Monoclinic Se2F from first principles

Se2F was derived from Se2Cl (C2/m) by replacing Cl by F.

r2SCAN+D3(BJ): meta-GGA DFT (our DFT code), gave the structure
rVV10: plane-wave DFT (our DFT code), relaxed for itself
PET-MAD-S 1.6+D3(BJ): machine-learned potential, relaxed for itself

Computing times, on virtual CPUs of a shared AMD EPYC server
Method | k-points | One run
r2SCAN+D3(BJ) (our DFT code) | 7×7×4 | 35 s on 1 CPU
r2SCAN+D3(BJ) (GPAW) | 7×7×4 | not given
rVV10 (our DFT code) | 7×7×4 | 19 s on 1 CPU
TM (VASP) | 7×7×4 | not given
r2SCAN+D4 (VASP) | 7×7×4 | not given
M06-SX (VASP) | 4×4×2 | not given
PET-MAD-S 1.6+D3(BJ) | n/a | 1 s on 1 CPU
One run is the wall time to compute the 6-atom cell from scratch, at fixed geometry with those k-points, plus any analysis of its bands, orbitals and charges, which differs between methods.

The cell's proportions changed by 31% as it relaxed.

Monoclinic, C2/m (No. 12), with a = 10.882 Å, b = 3.404 Å, c = 7.819 Å, β = 128.7°
F 4i (0.7300, 0, 0.244)
Se 4i (0.0777, 0, 0.245), 4i (0.4258, 0, 0.249)

Formation energy (eV/atom): r2SCAN+D3(BJ) gives −0.559, rVV10 gives −0.634, PET-MAD-S 1.6+D3(BJ) gives −0.610
Volume per atom (Å³): r2SCAN+D3(BJ) gives 18.84, rVV10 gives 19.60, PET-MAD-S 1.6+D3(BJ) gives 19.19
Bulk modulus (GPa): rVV10 gives 49, PET-MAD-S 1.6+D3(BJ) gives 29
Shear modulus (GPa): rVV10 gives 18, PET-MAD-S 1.6+D3(BJ) gives 11
Highest TO phonon at Γ (cm⁻¹): r2SCAN+D3(BJ) gives 328, rVV10 gives 307, PET-MAD-S 1.6+D3(BJ) gives 324

It has no band gap in r2SCAN+D3(BJ). The hybrid HSE06+D3(BJ) in the program VASP has no result, as its relaxation didn't settle in 14 steps. The hybrid HSE06+D3(BJ) in our DFT code has no result, as its relaxation didn't settle in 14 steps.

At 0 K, r2SCAN+D3(BJ) finds no imaginary vibration at the zone centre.